Relaxed structures: TaZnB4

In TaZnB4, one Zn atom in 4 was replaced by Ga, Ge or Cd. All runs used one cell of 24 atoms, in which the atoms and the lattice relaxed.

Ga substituting for Zn in TaZnB4 (Pmmm), 1 in 4, relaxed in PBE:
{"group": "Fmmm", "cell": {"a": 6.701, "b": 10.703, "c": 12.266}, "sites": [["B", "16k", 0.25, 0.1655, 0.25], ["B", "16o", 0.2496, 0.1665, 0], ["B", "32p", 0.2466, 0.0827, 0.1246], ["Ga", "4a", 0, 0, 0], ["Ta", "16m", 0, 0.2491, 0.3748], ["Zn", "4b", 0, 0, 0.5], ["Zn", "8i", 0, 0, 0.2574]]}

Ge substituting for Zn in TaZnB4 (Pmmm), 1 in 4, relaxed in PBE:
{"group": "Fmmm", "cell": {"a": 6.767, "b": 10.78, "c": 12.278}, "sites": [["B", "16k", 0.25, 0.1663, 0.25], ["B", "16o", 0.2464, 0.1682, 0.5], ["B", "32p", 0.2486, 0.0835, 0.375], ["Ge", "4a", 0, 0, 0], ["Ta", "16m", 0, 0.2495, 0.3749], ["Zn", "4b", 0, 0, 0.5], ["Zn", "8i", 0, 0, 0.2538]]}

Cd substituting for Zn in TaZnB4 (Pmmm), 1 in 4, relaxed in PBE:
{"group": "Fmmm", "cell": {"a": 6.815, "b": 10.717, "c": 12.321}, "sites": [["B", "16k", 0.25, 0.1665, 0.25], ["B", "16o", 0.2435, 0.1674, 0.5], ["B", "32p", 0.2409, 0.0836, 0.3738], ["Cd", "4a", 0, 0, 0], ["Ta", "16m", 0, 0.2493, 0.1257], ["Zn", "4b", 0, 0, 0.5], ["Zn", "8i", 0, 0, 0.2488]]}
